Relaxed structures: MgSnGe2O4

In MgSnGe2O4, every Mg atom was replaced by Zn or Cd. Each began in the structure of MgSnGe2O4, and the atoms and the lattice relaxed within its symmetry.

CdSnGe2O4 (Cm), held on the lattice of MgSnGe2O4, relaxed in rev-vdW-DF2 (VASP):
{"group": "Cm", "cell": {"a": 4.749, "b": 4.424, "c": 10.741, "beta": 99.5}, "sites": [["Cd", "2a", 0.1783, 0.5, 0.7469], ["Ge", "2a", 0.0658, 0, 0.5114], ["Ge", "2a", 0.3833, 0.5, 0.9928], ["O", "2a", 0.1756, 0.5, 0.531], ["O", "2a", 0.1832, 0, 0.6917], ["O", "2a", 0.2866, 0, 0.0271], ["O", "2a", 0.3704, 0.5, 0.1651], ["Sn", "2a", 0.3567, 0, 0.2508]]}
